Relaxed structures: SnSi5C2Ge4

Biaxial strain was applied to SnSi5C2Ge4 in the (001) plane. Positive strain is tensile. Indices refer to the conventional cell of the ordered crystal (Pm). The atoms and the rest of the lattice relaxed, so that the only stress is the imposed one.

SnSi5C2Ge4 (Pm), -0.5% biaxial strain in the (001) plane, relaxed in PBEsol (GPAW):
{"group": "Pm", "cell": {"a": 7.367, "b": 3.04, "c": 9.423, "beta": 94.21}, "sites": [["C", "1a", 0.3199, 0, 0.8976], ["C", "1b", 0.9624, 0.5, 0.85], ["Ge", "1a", 0.0532, 0, 0.1923], ["Ge", "1a", 0.6099, 0, 0.6139], ["Ge", "1b", 0.0386, 0.5, 0.6258], ["Ge", "1b", 0.4834, 0.5, 0.2142], ["Si", "1a", 0.0697, 0, 0.932], ["Si", "1a", 0.3068, 0, 0.695], ["Si", "1b", 0.2288, 0.5, 0.3627], ["Si", "1b", 0.4548, 0.5, 0.9566], ["Si", "1b", 0.7111, 0.5, 0.813], ["Sn", "1a", 0.7614, 0, 0.347]]}

SnSi5C2Ge4 (Pm), -1% biaxial strain in the (001) plane, relaxed in PBEsol (GPAW):
{"group": "Pm", "cell": {"a": 7.33, "b": 3.024, "c": 9.458, "beta": 94.2}, "sites": [["C", "1a", 0.3201, 0, 0.8978], ["C", "1b", 0.9621, 0.5, 0.8497], ["Ge", "1a", 0.0533, 0, 0.1916], ["Ge", "1a", 0.6098, 0, 0.6132], ["Ge", "1b", 0.0371, 0.5, 0.6269], ["Ge", "1b", 0.4836, 0.5, 0.2136], ["Si", "1a", 0.0695, 0, 0.9322], ["Si", "1a", 0.3071, 0, 0.6962], ["Si", "1b", 0.2292, 0.5, 0.3625], ["Si", "1b", 0.4556, 0.5, 0.9571], ["Si", "1b", 0.7103, 0.5, 0.8124], ["Sn", "1a", 0.7624, 0, 0.3469]]}

SnSi5C2Ge4 (Pm), -1.5% biaxial strain in the (001) plane, relaxed in PBEsol (GPAW):
{"group": "Pm", "cell": {"a": 7.293, "b": 3.009, "c": 9.494, "beta": 94.22}, "sites": [["C", "1a", 0.3203, 0, 0.8981], ["C", "1b", 0.9618, 0.5, 0.8494], ["Ge", "1a", 0.0533, 0, 0.1907], ["Ge", "1a", 0.6095, 0, 0.6124], ["Ge", "1b", 0.0357, 0.5, 0.628], ["Ge", "1b", 0.484, 0.5, 0.213], ["Si", "1a", 0.0692, 0, 0.9325], ["Si", "1a", 0.3073, 0, 0.6973], ["Si", "1b", 0.2297, 0.5, 0.3622], ["Si", "1b", 0.4565, 0.5, 0.9576], ["Si", "1b", 0.7095, 0.5, 0.8118], ["Sn", "1a", 0.7634, 0, 0.347]]}

SnSi5C2Ge4 (Pm), -1.5% biaxial strain in the (001) plane, other dimensions held, relaxed in PBEsol (GPAW):
{"group": "Pm", "cell": {"a": 7.293, "b": 3.009, "c": 9.387, "beta": 94.21}, "sites": [["C", "1a", 0.3197, 0, 0.8972], ["C", "1b", 0.9613, 0.5, 0.8497], ["Ge", "1a", 0.0557, 0, 0.193], ["Ge", "1a", 0.6091, 0, 0.6113], ["Ge", "1b", 0.0353, 0.5, 0.6255], ["Ge", "1b", 0.484, 0.5, 0.2142], ["Si", "1a", 0.0691, 0, 0.9327], ["Si", "1a", 0.306, 0, 0.6944], ["Si", "1b", 0.2312, 0.5, 0.366], ["Si", "1b", 0.4556, 0.5, 0.9571], ["Si", "1b", 0.7094, 0.5, 0.8119], ["Sn", "1a", 0.7639, 0, 0.3471]]}
